Relaxed structures: LaScGeO5

In LaScGeO5, a fraction x of the La atoms was replaced by Y. Every composition used one cell of 16 atoms with 2 of these sites, and the atoms and the lattice relaxed.

LaScGeO5 (C2/c), relaxed in r2SCAN (our DFT code):
{"group": "C2/c", "cell": {"a": 6.872, "b": 9.302, "c": 7.276, "beta": 111.64}, "sites": [["Ge", "4e", 0, 0.3215, 0.25], ["La", "4e", 0, 0.3281, 0.75], ["O", "4e", 0, 0.087, 0.75], ["O", "8f", 0.111, 0.2124, 0.1165], ["O", "8f", 0.1757, 0.4372, 0.4249], ["Sc", "4a", 0, 0, 0]]}

LaScGeO5 (C2/c), relaxed in LDA (CP2K):
{"group": "C2/c", "cell": {"a": 6.749, "b": 9.208, "c": 7.14, "beta": 111.46}, "sites": [["Ge", "4e", 0, 0.3209, 0.25], ["La", "4e", 0, 0.3303, 0.75], ["O", "4e", 0, 0.0868, 0.75], ["O", "8f", 0.1115, 0.2126, 0.1148], ["O", "8f", 0.1747, 0.4363, 0.4283], ["Sc", "4a", 0, 0, 0]]}

LaYSc2Ge2O10 (C2), unstable to distortion according to a learned potential, relaxed in PBEsol (our DFT code):
{"group": "C2", "cell": {"a": 6.784, "b": 9.147, "c": 7.207, "beta": 112.34}, "sites": [["Ge", "2a", 0, 0.3253, 0], ["Ge", "2b", 0, 0.6749, 0.5], ["La", "2a", 0, 0.6711, 0], ["O", "2a", 0, 0.9121, 0], ["O", "2b", 0, 0.0925, 0.5], ["O", "4c", 0.1012, 0.2183, 0.8523], ["O", "4c", 0.1292, 0.788, 0.381], ["O", "4c", 0.1633, 0.5508, 0.6816], ["O", "4c", 0.1854, 0.4424, 0.1737], ["Sc", "4c", 0.0092, 0.0008, 0.2548], ["Y", "2b", 0, 0.3235, 0.5]]}

LaYSc2Ge2O10 (C2), unstable to distortion according to a learned potential, relaxed in LDA (CP2K):
{"group": "C2", "cell": {"a": 6.685, "b": 9.074, "c": 7.098, "beta": 112.12}, "sites": [["Ge", "2a", 0, 0.3239, 0], ["Ge", "2b", 0, 0.6757, 0.5], ["La", "2a", 0, 0.669, 0], ["O", "2a", 0, 0.9138, 0], ["O", "2b", 0, 0.0943, 0.5], ["O", "4c", 0.1021, 0.2182, 0.853], ["O", "4c", 0.1292, 0.7879, 0.381], ["O", "4c", 0.1616, 0.553, 0.6827], ["O", "4c", 0.1842, 0.4391, 0.1758], ["Sc", "4c", 0.0093, 0.0008, 0.255], ["Y", "2b", 0, 0.3255, 0.5]]}

YScGeO5 (C2/c), unstable to distortion according to a learned potential, relaxed in PBEsol (our DFT code):
{"group": "C2/c", "cell": {"a": 6.712, "b": 9.034, "c": 7.154, "beta": 112.6}, "sites": [["Ge", "4e", 0, 0.3274, 0.25], ["O", "4e", 0, 0.0948, 0.75], ["O", "8f", 0.1217, 0.2158, 0.1208], ["O", "8f", 0.171, 0.4514, 0.4304], ["Sc", "4a", 0, 0, 0], ["Y", "4e", 0, 0.3273, 0.75]]}
